Pt2S2ClF3 (P1)

Pt2S2ClF3 was modelled from PtTeCl2 (P-1) by replacing 75% of the Cl by F in an ordered pattern, then replacing Te by S.

We optimised the atoms and lattice with plane-wave rVV10 in our DFT code. We then ran the hybrid HSE06 (VASP) on the result. For comparison we relaxed it with r2SCAN+rVV10 (our DFT code).

Computing times, on virtual CPUs of a shared AMD EPYC server
Method | k-points | One run
rVV10 (our DFT code) | 6×4×4 | 54 s on 1 CPU
r2SCAN+rVV10 (our DFT code) | 6×4×4 | 47 s on 1 CPU
DD-r2SCANH (VASP) | 4×2×2 | not given
HSE06 (VASP) | 4×2×2 | not given
One run is the wall time to compute the 8-atom cell from scratch, at fixed geometry with those k-points, plus any analysis of its bands, orbitals and charges, which differs between methods. One run of DD-r2SCANH (VASP) leaves out the run for its permittivity.

Spin-orbit coupling is left out of the properties listed below, though the crystal holds Pt. The formation energy's elemental references include the S8 molecule. The geometry comes from the rVV10 functional, which tends to make lattice constants too large, by up to about 3%.

The crystal is triclinic (P1). Its primitive cell in extended XYZ format, in Å:
8
Lattice="3.8989 -0.0335 -0.1619 0.9007 6.0866 -0.0823 0.4474 1.9097 6.2761" pbc="T T T"
Cl 0.896 3.248 1.53
F 4.346 4.713 4.831
F 2.426 5.786 2.372
F 2.873 2.199 3.561
S 1.814 1.628 4.76
S 3.42 6.33 1.101
Pt 1.619 3.398 6.195
Pt 4.042 6.459 6.054

Band gap (eV): rVV10 gives 1.80, HSE06 gives 3.08, r2SCAN+rVV10 gives 2.15
Formation energy (eV/atom): rVV10 gives −0.950, r2SCAN+rVV10 gives −1.001
Volume per atom (Å³): rVV10 gives 18.74, r2SCAN+rVV10 gives 18.21
Bulk modulus (GPa): rVV10 gives 23, r2SCAN+rVV10 gives 23
Harmonic-mean electron mass (m_e): r2SCAN+rVV10 gives 0.890
Harmonic-mean hole mass (m_e): r2SCAN+rVV10 gives 2.35

In rVV10 the gap is indirect; the valence edge is mainly Pt d; the conduction edge is mainly S p and Pt d. Local-orbital rev-vdW-DF2 in the program CP2K has no result, as its relaxation didn't settle in 14 steps.

At 0 K, rVV10 finds no imaginary vibration at the zone centre.